Crystal record: Li7Cu (C2/m)

This crystal was modelled from Ag7Cu (Cmmm) by replacing Ag by Li, then relaxing it anew from a structure of space group C2/m.

Our DFT code relaxed the cell in r2SCAN, with our DFT code's soft PAW datasets, plane waves to 500 eV, Gaussian smearing of 0.1 eV. A copy was also relaxed with PBEsol (our DFT code) and the machine-learned potential PET-OMat-S.

Computing times, on virtual CPUs of a shared AMD EPYC server
Method | k-points | One run
r2SCAN (our DFT code) | 15×15×4 | 1.7 min on 1 CPU
r2SCAN (GPAW) | 15×15×4 | not given
PBEsol (our DFT code) | 15×15×4 | 75 s on 1 CPU
MS-PBEl (VASP) | 15×15×4 | not given
HSE06 (our DFT code) | 12×12×3 | 47 s on 6 CPUs
HSEsol (our DFT code) | 12×12×3 | 45 s on 6 CPUs
PET-OMat-S | n/a | under 1 s on 1 CPU
One run is the wall time to compute the 8-atom cell from scratch, at fixed geometry with those k-points, plus any analysis of its bands, orbitals and charges, which differs between methods.

The density of states is a broadened average over interpolated bands, and can be 20% or more from the value at the Fermi level itself. A review of the runs doubts the density of states and formation energy from HSE06 (our DFT code) and HSEsol (our DFT code), as the k-mesh, or the interpolation on it, may be too coarse.

data_Li7Cu
_symmetry_space_group_name_H-M 'C2/m'
_symmetry_Int_Tables_number 12
_cell_length_a 10.07
_cell_length_b 2.974
_cell_length_c 10.054
_cell_angle_alpha 90
_cell_angle_beta 104.47
_cell_angle_gamma 90
loop_
_atom_site_label
_atom_site_fract_x
_atom_site_fract_y
_atom_site_fract_z
Cu1 0 0 0
Li1 0 0 0.5
Li2 0.234 0 0.3637
Li3 0.711 0 0.1016
Li4 0.4721 0 0.2106

Formation energy (eV/atom): r2SCAN gives 0.029, PBEsol gives 0.025, PET-OMat-S gives 0.000
Volume per atom (Å³): r2SCAN gives 18.22, PBEsol gives 17.58, PET-OMat-S gives 17.65
Bulk modulus (GPa): PBEsol gives 16, PET-OMat-S gives 17
Density of states at E_F (states/eV per atom): r2SCAN gives 0.40, PBEsol gives 0.43
Highest phonon at Γ (cm⁻¹): PBEsol gives 370, PET-OMat-S gives 365

It has no band gap in r2SCAN. It has none in HSE06 or HSEsol either.

At 0 K, PBEsol finds no imaginary vibration at the zone centre, though PET-OMat-S finds it unstable, with imaginary vibration in a supercell of 32 atoms (down to 58i cm⁻¹). In r2SCAN it is unstable against its elements.